Relaxed structures from a DFT study of B on Te's site in GeTe (R3m)

They can include metastable forms and reference structures, such as a clean host or a free molecule. Learned potentials proposed many of the starting structures, and made any amorphous part.

A periodic cell (BGe25Te24, charge -1), relaxed in r2SCAN+rVV10:
50
Lattice="0 0 -10.8076 10.4285 6.0209 -3.6025 0 -12.0418 -3.6025" pbc="T T T"
Ge 6.279 -1.335 -14.451
Ge 8.69 -5.202 -13.886
Te 0.022 -9.63 -13.011
Te 2.103 -6.022 -12.962
Te 4.188 -2.379 -12.985
Te 6.296 1.22 -12.998
Te 6.272 -6.042 -12.909
Te 8.418 -2.43 -12.876
Te 8.369 4.83 -12.826
Ge 10.25 -4.331 -11.257
Ge 6.146 -3.542 -11.008
Ge 6.402 3.695 -11.038
Ge 0.004 -7.196 -10.851
Ge 2.102 -3.647 -10.9
Ge 4.096 -0.056 -10.924
Ge 8.355 -0.069 -10.864
Ge 4.147 -7.215 -10.819
Ge 10.27 4.101 -10.288
Te 2.101 -8.432 -9.356
Te 4.197 -4.78 -9.366
Te 8.305 -4.836 -9.389
Te 2.098 -1.191 -9.411
Te 6.27 -1.191 -9.358
Te 0.048 -4.784 -9.338
Te 4.138 2.389 -9.326
Te 8.334 2.429 -9.307
B 9.852 5.689 -8.746
Ge 2.333 1.343 -7.536
Ge 1.982 -5.942 -7.251
Ge 8.321 -2.38 -7.298
Ge 8.395 4.843 -7.287
Ge 6.304 -6.041 -7.192
Ge 4.197 -2.418 -7.248
Ge 6.252 1.176 -7.219
Te 0.035 -7.234 -5.781
Te 4.204 -7.2 -5.793
Te 4.178 0.013 -5.751
Te 8.386 0.004 -5.767
Te 10.397 3.587 -5.792
Te 6.308 -3.587 -5.733
Te 2.104 -3.54 -5.674
Te 6.211 3.583 -5.658
Ge 1.369 -0.998 -4.063
Ge 0.148 -11.954 -3.866
Ge 0.01 -4.952 -3.805
Ge 2.001 -8.47 -3.723
Ge 4.12 -4.777 -3.659
Ge 4.227 2.44 -3.747
Ge 8.349 2.458 -3.592
Te 2.055 1.185 -2.141

A periodic cell (BGe25Te24, charge -1, atomic moments summing to 1.2 μB), relaxed in r2SCAN+rVV10:
50
Lattice="0 0 -10.8076 10.4285 6.0209 -3.6025 0 -12.0418 -3.6025" pbc="T T T"
Te 10.423 -3.616 -16.606
Te 8.346 -7.215 -16.436
Ge 6.397 -8.335 -14.622
Ge 10.422 -1.175 -14.447
Ge 8.748 -5.149 -13.868
Te 4.117 -9.648 -12.865
Te 2.106 -6.022 -12.945
Te 6.275 -6.031 -12.886
Te 4.182 -2.378 -12.938
Te 8.414 -2.421 -12.865
Te 6.281 1.214 -12.95
B 10.056 -6.218 -12.43
Ge 10.305 -4.257 -11.254
Ge 2.288 -10.714 -11.106
Ge 8.537 -7.1 -11.052
Ge 6.147 -3.555 -10.964
Ge 2.071 -3.641 -10.921
Ge 4.079 -0.034 -10.918
Ge 4.168 -7.22 -10.819
Ge 8.346 -0.036 -10.841
Ge 10.331 4.155 -10.26
Te 8.31 -4.812 -9.369
Te 2.069 -1.194 -9.402
Te 2.083 -8.436 -9.329
Te 0.036 -4.804 -9.341
Te 4.179 -4.778 -9.35
Te 6.256 -1.164 -9.336
Te 8.328 2.45 -9.284
Te 6.217 -8.439 -9.238
Ge 4.28 -9.556 -7.364
Ge 10.414 1.096 -7.369
Ge 8.304 -2.391 -7.321
Ge 1.967 -5.975 -7.236
Ge 6.267 -6.041 -7.223
Ge 4.186 -2.408 -7.24
Ge 6.249 1.217 -7.218
Te 8.369 0.006 -5.752
Te 10.409 3.599 -5.77
Te 2.072 -10.835 -5.728
Te 0.022 -7.214 -5.734
Te 4.18 -7.189 -5.745
Te 6.278 -3.57 -5.738
Te 2.099 -3.525 -5.661
Te 4.157 0.022 -5.721
Ge 1.45 -0.964 -4.051
Ge 0.122 -11.96 -3.882
Ge 1.997 -8.472 -3.716
Ge 4.13 -4.776 -3.639
Ge 6.227 -1.314 -3.631
Ge 8.32 2.441 -3.621

A periodic cell (BGe25Te24, charge +1), relaxed in r2SCAN+rVV10:
50
Lattice="0 0 -10.8076 10.4285 6.0209 -3.6025 0 -12.0418 -3.6025" pbc="T T T"
Te 8.289 -7.151 -16.467
Te 10.399 -3.575 -16.547
Ge 6.214 -8.414 -14.589
Ge 0.001 -11.988 -14.381
Ge 10.406 -1.168 -14.408
Ge 8.324 2.394 -14.386
Ge 8.522 -5.632 -14.002
Te 2.054 -5.989 -12.992
Te 6.048 -6.004 -13.019
Te 4.108 -2.337 -13.019
Te 4.099 -9.636 -12.947
Te 8.325 -2.421 -12.933
Te 6.225 1.263 -12.943
Ge 8.28 -0.206 -11.136
Ge 4.21 -7.183 -10.882
Ge 6.279 -3.644 -10.92
Ge 4.118 -0.037 -10.887
Ge 2.117 -3.636 -10.797
Te 6.44 -8.309 -9.492
Te 2.124 -8.404 -9.392
Te 8.395 -4.747 -9.381
Te 2.086 -1.168 -9.352
Te 6.254 -1.203 -9.441
Te 10.411 -1.19 -9.432
Te 8.292 2.565 -9.431
Te -0.001 -4.782 -9.332
Te 4.2 -4.802 -9.336
B 9.192 4.772 -9.142
Ge 2.351 1.34 -7.48
Ge 4.132 -9.588 -7.289
Ge 0.039 -9.538 -7.287
Ge 2.078 -5.994 -7.325
Ge 4.226 -2.409 -7.257
Ge 6.335 1.211 -7.297
Ge 10.426 1.251 -7.261
Ge 6.244 -5.988 -7.241
Ge 8.326 -2.36 -7.229
Ge 8.67 4.9 -7.093
Ge 0.083 -2.16 -6.903
Te 2.112 -10.771 -5.779
Te 4.138 -7.176 -5.791
Te 4.238 0.069 -5.809
Te 2.121 -3.603 -5.744
Te 6.282 -3.552 -5.728
Te 8.367 0.054 -5.737
Ge 1.989 -8.453 -3.698
Ge 4.076 -4.794 -3.708
Ge 2.053 -1.218 -3.701
Ge 6.257 -1.216 -3.661
Te 0.112 -2.418 -2.046

A periodic cell (BGe25Te24, charge -2, atomic moments summing to 0.6 μB), relaxed in r2SCAN+rVV10:
50
Lattice="0 0 -10.8076 10.4285 6.0209 -3.6025 0 -12.0418 -3.6025" pbc="T T T"
Te 10.425 -3.619 -16.605
Ge 10.422 -1.178 -14.451
Ge 6.253 -1.325 -14.44
Ge 8.73 -5.182 -13.921
Te 2.098 -6.033 -12.953
Te 6.28 1.202 -12.962
Te 4.118 -9.661 -12.888
Te 6.266 -6.047 -12.896
Te 4.181 -2.392 -12.95
Te 8.407 -2.435 -12.874
Te 8.342 4.815 -12.846
Ge 10.296 -4.297 -11.284
Ge 6.151 -3.571 -10.968
Ge 6.399 3.692 -11.019
Ge 2.077 -3.647 -10.918
Ge 4.069 -0.058 -10.924
Ge 8.348 -0.061 -10.861
Ge 4.16 -7.236 -10.825
Ge 10.305 4.125 -10.319
Te 4.173 -4.795 -9.351
Te 8.307 -4.833 -9.364
Te 2.078 -1.207 -9.398
Te 2.077 -8.447 -9.339
Te 0.027 -4.797 -9.33
Te 6.252 -1.191 -9.347
Te 8.325 2.425 -9.29
B 10.029 5.789 -8.857
Ge 2.295 1.322 -7.497
Ge 8.547 4.932 -7.457
Ge 10.417 1.087 -7.369
Ge 8.311 -2.401 -7.317
Ge 1.981 -5.969 -7.236
Ge 6.278 -6.049 -7.233
Ge 4.192 -2.428 -7.244
Ge 6.241 1.198 -7.224
Te 4.182 -7.204 -5.759
Te 8.363 -0.008 -5.752
Te 10.399 3.588 -5.764
Te 0.019 -7.229 -5.746
Te 6.289 -3.601 -5.728
Te 2.095 -3.546 -5.67
Te 4.151 0.001 -5.734
Te 6.212 3.586 -5.646
Ge 1.424 -0.976 -4.084
Ge 4.29 2.476 -3.777
Ge 1.985 -8.489 -3.723
Ge 4.126 -4.784 -3.659
Ge 8.33 2.439 -3.631
Te 2.059 1.189 -2.119
Ge 0.138 0.078 -0.287

A periodic cell (BGe25Te24, atomic moments summing to 0.6 μB), relaxed in r2SCAN+rVV10:
50
Lattice="0 0 -10.8076 10.4285 6.0209 -3.6025 0 -12.0418 -3.6025" pbc="T T T"
Ge 6.398 -8.333 -14.645
Ge 8.347 2.451 -14.394
Ge 8.683 -5.156 -13.865
Te 0.028 -9.62 -13.008
Te 2.111 -6.009 -12.955
Te 4.197 -2.362 -12.969
Te 6.298 1.231 -12.977
Te 4.143 -9.636 -12.902
Te 6.273 -6.025 -12.897
Te 8.422 -2.413 -12.867
Te 8.388 4.841 -12.819
B 9.86 -6.306 -12.331
Ge 10.247 -4.289 -11.252
Ge 2.32 -10.698 -11.152
Ge 6.143 -3.537 -10.997
Ge 8.379 -7.195 -10.882
Ge 2.096 -3.655 -10.904
Ge 4.1 -0.034 -10.922
Ge 0.002 -7.201 -10.848
Ge 4.158 -7.206 -10.814
Ge 8.347 -0.044 -10.835
Ge 10.285 4.142 -10.242
Te 4.202 -4.767 -9.359
Te 8.314 -4.812 -9.389
Te 2.098 -1.184 -9.408
Te 2.11 -8.422 -9.343
Te 6.223 -8.434 -9.254
Te 0.063 -4.797 -9.343
Te 6.27 -1.164 -9.335
Te 8.336 2.46 -9.291
Ge 4.209 -9.607 -7.326
Ge 8.312 -2.371 -7.304
Ge 6.304 -6.039 -7.184
Ge 1.977 -5.947 -7.249
Ge 4.196 -2.409 -7.243
Ge 6.262 1.193 -7.218
Te 0.041 -7.201 -5.756
Te 4.208 -7.188 -5.776
Te 8.394 0.022 -5.765
Te 10.408 3.614 -5.788
Te 2.07 -10.833 -5.743
Te 6.308 -3.559 -5.74
Te 2.107 -3.515 -5.665
Te 4.192 0.03 -5.74
Ge 1.387 -0.975 -4.04
Ge 0.134 -11.96 -3.85
Ge 0.006 -4.935 -3.805
Ge 2.012 -8.457 -3.716
Ge 4.113 -4.768 -3.643
Ge 6.248 -1.322 -3.648

A periodic cell (BGe25Te24, charge -1), relaxed in r2SCAN+rVV10:
50
Lattice="0 0 -10.8076 10.4285 6.0209 -3.6025 0 -12.0418 -3.6025" pbc="T T T"
Ge 6.313 -1.318 -14.438
Ge 8.393 2.488 -14.381
Ge 8.797 -5.239 -13.866
Te 0.05 -9.634 -13.001
Te 2.136 -6.048 -12.966
Te 4.219 -2.393 -12.98
Te 6.325 1.221 -13.012
Te 6.336 -6.054 -12.931
Te 8.44 -2.453 -12.91
Te 8.406 4.846 -12.809
Ge 6.202 -3.538 -11.025
Ge 6.44 3.686 -11.03
Ge 0.031 -7.178 -10.854
Ge 8.497 -7.121 -10.905
Ge 10.39 -3.855 -10.944
Ge 2.151 -3.636 -10.887
Ge 4.16 -0.069 -10.879
Ge 8.364 -0.075 -10.902
Ge 4.21 -7.191 -10.818
Ge 10.283 3.953 -10.363
Te 2.152 -8.421 -9.38
Te 4.232 -4.791 -9.359
Te 8.351 -4.823 -9.355
Te 2.134 -1.206 -9.395
Te 6.304 -1.217 -9.361
Te 0.083 -4.788 -9.336
Te 8.338 2.346 -9.326
Te 4.169 2.366 -9.325
B 9.89 5.55 -8.877
Ge 2.366 1.341 -7.513
Ge 2.061 -5.954 -7.285
Ge 8.357 -2.377 -7.27
Ge 6.33 -6.034 -7.18
Ge 4.224 -2.422 -7.222
Ge 6.271 1.19 -7.206
Te 0.051 -7.297 -5.836
Te 4.225 -7.221 -5.779
Te 8.41 0.009 -5.752
Te 2.134 -3.581 -5.666
Te 6.338 -3.603 -5.732
Te 4.199 -0.001 -5.742
Te 6.262 3.587 -5.662
Ge 1.319 -0.939 -4.15
Ge 4.295 2.47 -3.776
Ge 2.042 -8.485 -3.722
Ge 0.047 -4.887 -3.732
Ge 4.177 -4.787 -3.648
Te 0.019 -2.438 -2.212
Te 2.094 1.152 -2.143
Ge 0.19 0.103 -0.234

A periodic cell (BGe25Te24, charge -2, atomic moments summing to 0.6 μB), relaxed in r2SCAN+rVV10:
50
Lattice="0 0 -10.8076 10.4285 6.0209 -3.6025 0 -12.0418 -3.6025" pbc="T T T"
Te 8.404 -7.173 -16.576
Ge 6.212 -8.442 -14.492
Ge 8.827 -5.076 -14.064
Te 0.051 -9.632 -12.986
Te 4.199 -9.606 -12.972
Te 2.133 -5.981 -12.974
Te 6.319 1.251 -12.958
Te 6.346 -6.005 -12.916
Te 4.223 -2.379 -12.95
Te 8.454 -2.408 -12.942
Ge 10.374 -4.204 -11.37
Ge 6.167 -3.6 -10.993
Ge 0.015 -7.174 -10.879
Ge 4.145 -7.226 -10.926
Ge 2.072 -3.581 -10.906
Ge 4.112 0.003 -10.933
Ge 8.221 -7.283 -10.829
Ge 8.368 0.005 -10.845
Ge 1.749 -11.015 -10.583
Te 0.059 -4.774 -9.362
Te 4.196 -4.766 -9.393
Te 8.379 -4.831 -9.441
Te 6.305 -1.165 -9.367
Te 2.101 -1.143 -9.382
B 0.153 -11.938 -9.344
Te 2.113 -8.396 -9.329
Te 6.243 -8.426 -9.32
Te 8.39 2.501 -9.311
Ge 10.407 -6.014 -7.383
Ge 10.381 1.142 -7.389
Ge 1.987 -6.01 -7.272
Ge 6.284 -6.025 -7.291
Ge 4.201 -2.393 -7.275
Ge 8.348 -2.417 -7.308
Ge 6.223 1.205 -7.328
Ge 4.148 -9.633 -7.237
Ge 0.006 -1.835 -6.858
Te 2.133 -10.796 -5.761
Te 4.228 -7.174 -5.753
Te 6.311 -3.561 -5.762
Te 8.381 0.017 -5.796
Te 10.425 3.67 -5.842
Te 0.043 -7.177 -5.747
Te 2.125 -3.493 -5.735
Te 4.198 0.03 -5.73
Ge 1.529 -0.929 -4.172
Ge 2.049 -8.463 -3.729
Ge 6.209 -1.274 -3.666
Ge 8.339 2.459 -3.688
Ge 4.175 -4.78 -3.644

A periodic cell (BGe25Te24, charge -3), relaxed in r2SCAN+rVV10:
50
Lattice="0 0 -10.8076 10.4285 6.0209 -3.6025 0 -12.0418 -3.6025" pbc="T T T"
Ge 10.385 -1.164 -14.437
Ge 8.764 -5.136 -14.092
Te 0.003 -9.662 -12.958
Te 2.099 -6.05 -12.972
Te 4.153 -2.417 -12.954
Te 6.266 1.209 -12.967
Te 8.368 4.83 -12.962
Te 6.306 -6.075 -12.883
Te 8.375 -2.449 -12.931
Ge 8.899 -6.892 -11.444
Ge 6.159 -3.584 -10.983
Ge 2.029 -3.563 -10.916
Ge 10.402 -3.613 -10.855
Ge 4.111 -0.016 -10.887
Ge 8.323 0.006 -10.901
Ge 6.188 3.571 -10.858
Ge 4.142 -7.275 -10.824
Ge 10.388 3.968 -10.569
Te 4.153 -4.805 -9.383
Te 8.353 -4.816 -9.4
Te 2.073 -1.199 -9.354
Te 6.255 -1.196 -9.381
Te 2.042 -8.481 -9.312
Te 0.001 -4.785 -9.334
Te 4.152 2.386 -9.349
Te 8.323 2.417 -9.287
B 10.422 5.841 -9.34
Ge 4.272 -9.556 -7.411
Ge 2.031 -6.019 -7.331
Ge 6.272 -6.028 -7.265
Ge 8.343 -2.467 -7.295
Ge 10.371 1.206 -7.257
Ge 4.182 -2.453 -7.225
Ge 6.18 1.235 -7.236
Ge 1.59 0.88 -6.896
Te 2.063 -10.849 -5.791
Te 0.002 -7.219 -5.774
Te 4.193 -7.222 -5.766
Te 10.4 3.606 -5.798
Te 2.108 -3.615 -5.719
Te 6.301 -3.634 -5.729
Te 4.107 -0.043 -5.692
Te 8.337 -0.02 -5.75
Te 6.231 3.586 -5.69
Ge 1.569 -0.924 -4.139
Ge 0.002 -12.019 -3.779
Ge 2.041 -8.487 -3.691
Ge 4.169 -4.801 -3.652
Ge 8.318 2.462 -3.701
Ge 6.19 -1.258 -3.628

A periodic cell (BGe25Te24, charge -3), relaxed in r2SCAN+rVV10:
50
Lattice="0 0 -10.8076 10.4285 6.0209 -3.6025 0 -12.0418 -3.6025" pbc="T T T"
Te 8.373 -7.192 -16.553
Ge 6.187 -8.454 -14.451
Ge 10.392 -1.156 -14.422
Ge 8.698 -5.055 -14.087
Te 2.096 -6.014 -12.961
Te 4.133 -2.372 -12.99
Te 0.008 -9.633 -12.944
Te 4.148 -9.627 -12.942
Te 6.284 -6.029 -12.873
Te 8.363 -2.397 -12.906
Te 6.273 1.23 -12.949
B 10.381 -5.996 -12.778
Ge 8.874 -6.915 -11.355
Ge 10.405 -4.138 -11.25
Ge 2.045 -3.558 -10.883
Ge 6.19 -3.61 -10.905
Ge 4.099 -0.009 -10.889
Ge 4.157 -7.286 -10.82
Ge 8.354 -0.001 -10.844
Ge 1.59 -11.109 -10.429
Ge 10.384 4.117 -10.443
Te 4.156 -4.785 -9.352
Te 8.319 -4.818 -9.383
Te 6.244 -1.167 -9.355
Te 2.028 -8.448 -9.28
Te 6.224 -8.428 -9.276
Te 0.006 -4.757 -9.317
Te 2.071 -1.173 -9.338
Te 10.421 -1.197 -9.338
Te 8.328 2.477 -9.265
Ge 4.284 -9.561 -7.383
Ge 6.29 -6.042 -7.28
Ge 8.364 -2.456 -7.291
Ge 10.396 1.129 -7.35
Ge 1.999 -6.038 -7.231
Ge 4.189 -2.447 -7.219
Ge 6.205 1.236 -7.22
Te 2.072 -10.819 -5.771
Te 8.352 -0.003 -5.767
Te 10.41 3.632 -5.775
Te 4.189 -7.204 -5.746
Te 2.088 -3.561 -5.705
Te 6.297 -3.612 -5.712
Te 4.121 -0.008 -5.684
Ge 1.789 -1.046 -3.859
Ge 0.013 -12.03 -3.773
Ge 2.035 -8.447 -3.672
Ge 4.165 -4.79 -3.661
Ge 6.198 -1.257 -3.672
Ge 8.329 2.444 -3.653

A periodic cell (BGe25Te24, charge -1), relaxed in r2SCAN+rVV10:
50
Lattice="0 0 -10.8076 10.4285 6.0209 -3.6025 0 -12.0418 -3.6025" pbc="T T T"
Te 8.406 -7.175 -16.578
Ge 6.204 -8.446 -14.501
Ge 8.814 -5.074 -14.052
Te 0.056 -9.63 -12.992
Te 4.203 -9.6 -12.964
Te 2.141 -5.978 -12.962
Te 6.324 1.248 -12.955
Te 6.359 -6.001 -12.923
Te 4.245 -2.38 -12.938
Te 8.475 -2.429 -12.949
Ge 10.35 -4.206 -11.361
Ge 6.164 -3.604 -10.984
Ge 0.035 -7.19 -10.907
Ge 4.153 -7.232 -10.932
Ge 2.07 -3.592 -10.906
Ge 4.112 0.012 -10.931
Ge 8.192 -7.297 -10.805
Ge 8.367 0.011 -10.828
Ge 1.754 -11.016 -10.577
Ge 10.426 4.172 -10.449
Te 8.391 -4.837 -9.458
B 0.157 -11.936 -9.352
Te 0.069 -4.807 -9.378
Te 4.198 -4.767 -9.396
Te 6.308 -1.157 -9.358
Te 2.1 -1.135 -9.392
Te 2.13 -8.402 -9.344
Te 6.24 -8.425 -9.301
Te 8.396 2.511 -9.316
Ge 10.403 -6.018 -7.38
Ge 10.379 1.139 -7.385
Ge 1.976 -6.009 -7.28
Ge 6.265 -6.032 -7.28
Ge 4.204 -2.375 -7.307
Ge 8.339 -2.414 -7.307
Ge 6.225 1.213 -7.332
Ge 4.147 -9.634 -7.224
Te 10.425 3.688 -5.857
Te 2.138 -10.791 -5.756
Te 6.288 -3.538 -5.775
Te 8.383 0.019 -5.798
Te 0.049 -7.159 -5.738
Te 4.227 -7.167 -5.747
Te 2.12 -3.463 -5.745
Te 4.206 0.041 -5.741
Ge 1.516 -0.95 -4.162
Ge 2.053 -8.463 -3.726
Ge 6.2 -1.284 -3.676
Ge 8.325 2.442 -3.68
Ge 4.181 -4.779 -3.625

A periodic cell (BGe50Te49, charge -3), relaxed in r2SCAN+rVV10:
100
Lattice="10.4285 -6.0209 -7.205 0 12.0418 -7.205 10.4285 6.0209 7.205" pbc="T T T"
Ge 10.444 3.943 -10.563
Ge 8.824 6.877 -10.515
Ge 12.06 6.873 -10.511
Te 10.433 -1.158 -9.36
B 10.446 5.853 -9.365
Te 8.381 9.623 -9.354
Te 12.491 9.626 -9.351
Te 4.191 9.651 -9.361
Te 16.687 9.657 -9.362
Te 8.341 2.474 -9.313
Te 12.533 2.471 -9.314
Te 6.294 6.041 -9.327
Te 14.582 6.041 -9.326
Ge 8.96 5.145 -7.854
Ge 11.947 5.131 -7.808
Ge 8.348 11.962 -7.278
Ge 12.536 11.961 -7.288
Ge 6.278 1.218 -7.182
Ge 10.441 1.199 -7.21
Ge 14.599 1.215 -7.183
Ge 4.253 4.725 -7.189
Ge 16.63 4.729 -7.195
Ge 14.599 8.345 -7.236
Ge 6.28 8.351 -7.245
Ge 10.437 8.438 -7.25
Ge 4.138 11.971 -7.213
Ge 16.741 11.971 -7.218
Te 10.433 3.707 -5.854
Te 8.356 0.033 -5.751
Te 12.513 0.034 -5.75
Te 4.188 7.259 -5.752
Te 8.38 7.266 -5.82
Te 12.49 7.266 -5.819
Te 6.258 10.868 -5.774
Te 10.438 10.879 -5.791
Te 14.614 10.87 -5.779
Te 10.437 -3.627 -5.672
Te 6.281 3.656 -5.701
Te 14.595 3.656 -5.711
Te 16.683 7.26 -5.749
Te 2.067 10.854 -5.73
Te 18.801 10.85 -5.732
Ge 4.278 2.432 -3.752
Ge 16.593 2.439 -3.76
Ge 8.349 2.373 -3.684
Ge 12.524 2.383 -3.696
Ge 10.441 5.965 -3.684
Ge 6.3 -1.298 -3.62
Ge 10.442 -1.268 -3.603
Ge 14.582 -1.299 -3.618
Ge 6.258 5.936 -3.648
Ge 14.623 5.938 -3.647
Ge 2.071 6.005 -3.628
Ge 18.806 6.007 -3.63
Ge 4.186 9.576 -3.569
Ge 8.35 9.57 -3.636
Ge 12.531 9.578 -3.626
Ge 16.699 9.578 -3.566
Ge 6.207 13.169 -3.632
Ge 10.438 13.198 -3.626
Ge 14.679 13.168 -3.637
Te 6.278 1.25 -2.193
Te 10.436 1.256 -2.168
Te 14.589 1.253 -2.201
Te 4.164 4.873 -2.16
Te 8.357 4.862 -2.181
Te 12.513 4.864 -2.181
Te 16.702 4.872 -2.16
Te 10.434 8.465 -2.167
Te 8.34 12.075 -2.174
Te 12.53 12.076 -2.176
Te 2.116 1.244 -2.149
Te 18.755 1.248 -2.149
Te 6.273 8.458 -2.142
Te 14.598 8.46 -2.14
Te 10.436 15.686 -2.147
Ge 6.228 3.542 -0.054
Ge 14.648 3.539 -0.057
Ge 10.434 18.001 -0.05
Ge 2.071 3.495 0.004
Ge 10.439 3.525 -0.035
Ge 18.815 3.498 0.005
Ge 8.348 7.178 0.011
Ge 12.528 7.178 0.012
Ge 10.435 10.835 -0.022
Ge 8.36 14.4 -0.001
Ge 12.522 14.403 0.001
Te 8.325 2.427 1.426
Te 12.544 2.427 1.423
Te 4.171 2.425 1.453
Te 16.703 2.428 1.453
Te 6.257 6.047 1.464
Te 10.435 6.044 1.471
Te 14.61 6.047 1.464
Te 8.356 9.685 1.461
Te 12.511 9.684 1.462
Te 10.434 13.302 1.466
Ge 8.347 4.785 3.596
Ge 12.537 4.784 3.594
Ge 10.442 8.352 3.616

A periodic cell (BGe50Te49, charge -2, atomic moments summing to 0.7 μB), relaxed in r2SCAN+rVV10:
100
Lattice="10.4285 -6.0209 -7.205 0 12.0418 -7.205 10.4285 6.0209 7.205" pbc="T T T"
Ge 8.824 6.938 -10.462
Ge 12.193 6.999 -10.53
Ge 10.459 4.136 -10.445
Te 10.433 -1.138 -9.358
Te 4.176 9.679 -9.363
Te 16.686 9.689 -9.371
Te 8.379 2.516 -9.326
Te 12.501 2.529 -9.329
Te 6.319 6.079 -9.338
B 10.573 6.104 -9.322
Te 14.587 6.079 -9.336
Te 8.393 9.649 -9.327
Te 12.496 9.679 -9.34
Ge 11.927 5.112 -7.829
Ge 10.422 7.801 -7.794
Ge 10.422 1.185 -7.233
Ge 14.609 1.224 -7.2
Ge 8.266 4.729 -7.226
Ge 16.648 4.753 -7.171
Ge 6.272 8.338 -7.247
Ge 14.582 8.36 -7.233
Ge 4.145 11.981 -7.203
Ge 8.389 11.974 -7.209
Ge 12.475 11.98 -7.195
Ge 16.723 11.995 -7.214
Te 8.378 7.24 -5.866
Te 12.482 7.272 -5.86
Te 8.343 0.048 -5.763
Te 10.41 3.709 -5.839
Te 4.167 7.292 -5.758
Te 6.262 10.884 -5.761
Te 14.613 10.893 -5.76
Te 10.443 -3.611 -5.69
Te 12.518 0.066 -5.749
Te 6.211 3.652 -5.729
Te 14.604 3.679 -5.717
Te 16.691 7.292 -5.744
Te 2.061 10.889 -5.73
Te 10.43 10.885 -5.735
Te 18.789 10.879 -5.734
Ge 16.558 2.427 -3.758
Ge 10.426 13.114 -3.758
Ge 14.585 -1.301 -3.656
Ge 8.333 2.364 -3.655
Ge 12.513 2.364 -3.65
Ge 14.6 5.946 -3.695
Ge 6.261 5.979 -3.667
Ge 10.437 5.986 -3.683
Ge 8.337 9.579 -3.652
Ge 12.512 9.561 -3.689
Ge 6.218 13.198 -3.662
Ge 6.287 -1.311 -3.63
Ge 10.435 -1.267 -3.615
Ge 4.174 2.373 -3.611
Ge 2.05 6.023 -3.649
Ge 18.791 6.012 -3.621
Ge 4.164 9.61 -3.598
Ge 16.716 9.592 -3.584
Ge 14.659 13.175 -3.633
Te 6.261 1.254 -2.158
Te 10.416 1.259 -2.163
Te 14.584 1.257 -2.187
Te 18.756 1.28 -2.152
Te 4.158 4.905 -2.185
Te 8.342 4.883 -2.188
Te 12.513 4.879 -2.188
Te 16.68 4.885 -2.177
Te 6.247 8.494 -2.151
Te 10.429 8.48 -2.18
Te 14.607 8.489 -2.164
Te 8.326 12.078 -2.22
Te 12.519 12.079 -2.211
Te 10.43 15.718 -2.155
Te 2.092 1.269 -2.121
Ge 6.241 3.555 -0.074
Ge 14.643 3.55 -0.054
Ge 14.607 10.81 -0.05
Ge 10.416 17.989 -0.063
Ge 2.07 3.537 0.013
Ge 18.819 3.51 0
Ge 10.436 3.568 -0.033
Ge 8.345 7.217 -0.007
Ge 12.53 7.215 -0.02
Ge 16.685 7.186 -0.046
Ge 10.435 10.885 -0.016
Ge 8.346 14.431 -0.015
Ge 12.498 14.428 -0.022
Te 4.177 2.459 1.443
Te 8.326 2.484 1.433
Te 12.53 2.487 1.441
Te 10.433 6.093 1.448
Te 14.611 6.072 1.45
Te 12.514 9.725 1.448
Te 16.709 2.454 1.461
Te 6.256 6.073 1.451
Te 8.371 9.72 1.476
Te 10.424 13.338 1.458
Ge 8.353 4.801 3.6
Ge 12.512 4.766 3.597
Ge 10.414 8.375 3.616
